Relaxed structures: Ba2CaYTe4

In Ba2CaYTe4, one Y atom in 4 was replaced by Ti, Zr or La. All runs used one cell of 32 atoms, in which the atoms and the lattice relaxed.

Ba2CaYTe4 (P2/m), relaxed in r2SCAN:
{"group": "P2/m", "cell": {"a": 8.065, "b": 4.643, "c": 8.23, "beta": 109.01}, "sites": [["Ba", "1a", 0, 0, 0], ["Ba", "1e", 0.5, 0.5, 0], ["Ca", "1f", 0, 0.5, 0.5], ["Te", "2m", 0.2449, 0, 0.7192], ["Te", "2n", 0.2651, 0.5, 0.2823], ["Y", "1g", 0.5, 0, 0.5]]}

Ba2CaYTe4 (P2/m), relaxed in PBEsol:
{"group": "P2/m", "cell": {"a": 7.937, "b": 4.567, "c": 8.099, "beta": 108.98}, "sites": [["Ba", "1a", 0, 0, 0], ["Ba", "1e", 0.5, 0.5, 0], ["Ca", "1f", 0, 0.5, 0.5], ["Te", "2m", 0.2448, 0, 0.7196], ["Te", "2n", 0.2647, 0.5, 0.2817], ["Y", "1g", 0.5, 0, 0.5]]}

Ti substituting for Y in Ba2CaYTe4 (P2/m), 1 in 4, spin-polarized, relaxed in r2SCAN:
{"group": "C2/m", "cell": {"a": 16.139, "b": 18.575, "c": 9.435, "beta": 124.85}, "sites": [["Ba", "2a", 0, 0, 0], ["Ba", "2b", 0, 0.5, 0], ["Ba", "4g", 0, 0.2479, 0], ["Ba", "8j", 0.2476, 0.1237, 0.9936], ["Ca", "8j", 0.2489, 0.1241, 0.5011], ["Te", "4i", 0.2357, 0, 0.7161], ["Te", "4i", 0.2366, 0.5, 0.7196], ["Te", "8j", 0.0078, 0.3743, 0.2815], ["Te", "8j", 0.0092, 0.1234, 0.2866], ["Te", "8j", 0.2371, 0.2512, 0.7198], ["Ti", "2c", 0, 0, 0.5], ["Y", "2d", 0, 0.5, 0.5], ["Y", "4h", 0, 0.2485, 0.5]]}

Ti substituting for Y in Ba2CaYTe4 (P2/m), 1 in 4, spin-polarized, relaxed in PBEsol:
{"group": "C2/m", "cell": {"a": 15.843, "b": 18.211, "c": 9.281, "beta": 124.82}, "sites": [["Ba", "2a", 0, 0, 0], ["Ba", "2b", 0, 0.5, 0], ["Ba", "4g", 0, 0.2457, 0], ["Ba", "8j", 0.2482, 0.1239, 0.9948], ["Ca", "8j", 0.2493, 0.1243, 0.5011], ["Te", "4i", 0.2313, 0, 0.7124], ["Te", "4i", 0.2369, 0.5, 0.7197], ["Te", "8j", 0.008, 0.3739, 0.2803], ["Te", "8j", 0.0089, 0.1205, 0.2897], ["Te", "8j", 0.2375, 0.251, 0.7201], ["Ti", "2c", 0, 0, 0.5], ["Y", "2d", 0, 0.5, 0.5], ["Y", "4h", 0, 0.2483, 0.5]]}

Zr substituting for Y in Ba2CaYTe4 (P2/m), 1 in 4, relaxed in r2SCAN:
{"group": "C2/m", "cell": {"a": 16.092, "b": 18.483, "c": 9.439, "beta": 124.77}, "sites": [["Ba", "2a", 0, 0, 0], ["Ba", "2b", 0, 0.5, 0], ["Ba", "4g", 0, 0.2464, 0], ["Ba", "8j", 0.248, 0.124, 0.9954], ["Ca", "8j", 0.2495, 0.1246, 0.5008], ["Te", "4i", 0.233, 0, 0.7142], ["Te", "4i", 0.2366, 0.5, 0.7188], ["Te", "8j", 0.008, 0.374, 0.2818], ["Te", "8j", 0.0091, 0.1215, 0.2866], ["Te", "8j", 0.2371, 0.2502, 0.7195], ["Y", "2d", 0, 0.5, 0.5], ["Y", "4h", 0, 0.2465, 0.5], ["Zr", "2c", 0, 0, 0.5]]}

Zr substituting for Y in Ba2CaYTe4 (P2/m), 1 in 4, relaxed in PBEsol:
{"group": "C2/m", "cell": {"a": 15.832, "b": 18.169, "c": 9.294, "beta": 124.79}, "sites": [["Ba", "2a", 0, 0, 0], ["Ba", "2b", 0, 0.5, 0], ["Ba", "4g", 0, 0.2461, 0], ["Ba", "8j", 0.2483, 0.1241, 0.996], ["Ca", "8j", 0.2497, 0.1247, 0.5007], ["Te", "4i", 0.2326, 0, 0.714], ["Te", "4i", 0.2371, 0.5, 0.7192], ["Te", "8j", 0.0079, 0.3739, 0.281], ["Te", "8j", 0.009, 0.1211, 0.2868], ["Te", "8j", 0.2374, 0.2502, 0.7198], ["Y", "2d", 0, 0.5, 0.5], ["Y", "4h", 0, 0.2473, 0.5], ["Zr", "2c", 0, 0, 0.5]]}

La substituting for Y in Ba2CaYTe4 (P2/m), 1 in 4, relaxed in r2SCAN:
{"group": "C2/m", "cell": {"a": 16.202, "b": 18.665, "c": 9.488, "beta": 124.7}, "sites": [["Ba", "2a", 0, 0, 0], ["Ba", "2b", 0, 0.5, 0], ["Ba", "4g", 0, 0.2533, 0], ["Ba", "8j", 0.2497, 0.125, 0.0004], ["Ca", "8j", 0.2496, 0.3746, 0.5004], ["La", "2c", 0, 0, 0.5], ["Te", "4i", 0.2371, 0.5, 0.7191], ["Te", "4i", 0.2435, 0, 0.7247], ["Te", "8j", 0.0082, 0.3757, 0.2836], ["Te", "8j", 0.0091, 0.1292, 0.2763], ["Te", "8j", 0.2368, 0.2496, 0.7193], ["Y", "2d", 0, 0.5, 0.5], ["Y", "4h", 0, 0.2501, 0.5]]}

La substituting for Y in Ba2CaYTe4 (P2/m), 1 in 4, relaxed in PBEsol:
{"group": "C2/m", "cell": {"a": 15.938, "b": 18.356, "c": 9.337, "beta": 124.71}, "sites": [["Ba", "2a", 0, 0, 0], ["Ba", "2b", 0, 0.5, 0], ["Ba", "4g", 0, 0.2534, 0], ["Ba", "8j", 0.2498, 0.1251, 0.0006], ["Ca", "8j", 0.2496, 0.3747, 0.5004], ["La", "2c", 0, 0, 0.5], ["Te", "4i", 0.2373, 0.5, 0.7195], ["Te", "4i", 0.2435, 0, 0.7249], ["Te", "8j", 0.0082, 0.3758, 0.283], ["Te", "8j", 0.009, 0.1291, 0.2759], ["Te", "8j", 0.2371, 0.2497, 0.7196], ["Y", "2d", 0, 0.5, 0.5], ["Y", "4h", 0, 0.2503, 0.5]]}
